Relaxed structures: AlPSiS

In AlPSiS, every P atom was replaced by As or Sb. Each began in the structure of AlPSiS, and the atoms and the lattice relaxed within its symmetry.

AlPSiS (P3m1), relaxed in rev-vdW-DF2 (Quantum ESPRESSO):
{"group": "P3m1", "cell": {"a": 3.568, "c": 7.744}, "sites": [["Al", "1a", 0, 0, 0.9802], ["P", "1b", "1/3", "2/3", 0.4277], ["S", "1c", "2/3", "1/3", 0.8454], ["Si", "1a", 0, 0, 0.2959]]}

AlPSiS (P3m1), relaxed in optB86b-vdW (VASP):
{"group": "P3m1", "cell": {"a": 3.562, "c": 7.746}, "sites": [["Al", "1a", 0, 0, 0.9803], ["P", "1b", "1/3", "2/3", 0.4276], ["S", "1c", "2/3", "1/3", 0.8454], ["Si", "1a", 0, 0, 0.296]]}

AlPSiS (P3m1), relaxed in HSE06+D3(BJ) (VASP):
{"group": "P3m1", "cell": {"a": 3.514, "c": 7.554}, "sites": [["Al", "1a", 0, 0, 0.9782], ["P", "1b", "1/3", "2/3", 0.4304], ["S", "1c", "2/3", "1/3", 0.842], ["Si", "1a", 0, 0, 0.2986]]}

AlAsSiS (P3m1), relaxed in rev-vdW-DF2 (Quantum ESPRESSO):
{"group": "P3m1", "cell": {"a": 3.665, "c": 7.832}, "sites": [["Al", "1a", 0, 0, 0.9777], ["As", "1b", "1/3", "2/3", 0.4323], ["S", "1c", "2/3", "1/3", 0.8507], ["Si", "1a", 0, 0, 0.2886]]}

AlAsSiS (P3m1), relaxed in HSE06+D3(BJ) (VASP):
{"group": "P3m1", "cell": {"a": 3.601, "c": 7.611}, "sites": [["Al", "1a", 0, 0, 0.9753], ["As", "1b", "1/3", "2/3", 0.4358], ["S", "1c", "2/3", "1/3", 0.8465], ["Si", "1a", 0, 0, 0.2916]]}

AlSbSiS (P3m1), relaxed in rev-vdW-DF2 (Quantum ESPRESSO):
{"group": "P3m1", "cell": {"a": 3.842, "c": 8.032}, "sites": [["Al", "1a", 0, 0, 0.9745], ["S", "1c", "2/3", "1/3", 0.8626], ["Sb", "1b", "1/3", "2/3", 0.4363], ["Si", "1a", 0, 0, 0.2759]]}

AlSbSiS (P3m1), relaxed in optB86b-vdW (VASP):
{"group": "P3m1", "cell": {"a": 3.836, "c": 8.016}, "sites": [["Al", "1a", 0, 0, 0.9739], ["S", "1c", "2/3", "1/3", 0.8615], ["Sb", "1b", "1/3", "2/3", 0.4381], ["Si", "1a", 0, 0, 0.2758]]}

AlSbSiS (P3m1), relaxed in HSE06+D3(BJ) (VASP):
{"group": "P3m1", "cell": {"a": 3.775, "c": 7.791}, "sites": [["Al", "1a", 0, 0, 0.9713], ["S", "1c", "2/3", "1/3", 0.858], ["Sb", "1b", "1/3", "2/3", 0.4418], ["Si", "1a", 0, 0, 0.2782]]}

AlAsSiS (P3m1), held on the lattice of AlPSiS, relaxed in r2SCAN+D3(BJ) (VASP):
{"group": "P3m1", "cell": {"a": 3.544, "c": 7.768}, "sites": [["Al", "1a", 0, 0, 0.9782], ["As", "1b", "1/3", "2/3", 0.4344], ["S", "1c", "2/3", "1/3", 0.8473], ["Si", "1a", 0, 0, 0.2894]]}

AlAsSiS (P3m1), held on the lattice of AlPSiS, relaxed in rev-vdW-DF2 (Quantum ESPRESSO):
{"group": "P3m1", "cell": {"a": 3.568, "c": 7.751}, "sites": [["Al", "1a", 0, 0, 0.977], ["As", "1b", "1/3", "2/3", 0.4394], ["S", "1c", "2/3", "1/3", 0.8426], ["Si", "1a", 0, 0, 0.2903]]}

AlAsSiS (P3m1), held on the lattice of AlPSiS, relaxed in r2SCAN+rVV10 (VASP):
{"group": "P3m1", "cell": {"a": 3.551, "c": 7.802}, "sites": [["Al", "1a", 0, 0, 0.9786], ["As", "1b", "1/3", "2/3", 0.4339], ["S", "1c", "2/3", "1/3", 0.8478], ["Si", "1a", 0, 0, 0.2891]]}

AlAsSiS (P3m1), held on the lattice of AlPSiS, relaxed in HSE06+D3(BJ) (VASP):
{"group": "P3m1", "cell": {"a": 3.514, "c": 7.556}, "sites": [["Al", "1a", 0, 0, 0.9751], ["As", "1b", "1/3", "2/3", 0.4418], ["S", "1c", "2/3", "1/3", 0.8396], ["Si", "1a", 0, 0, 0.2928]]}
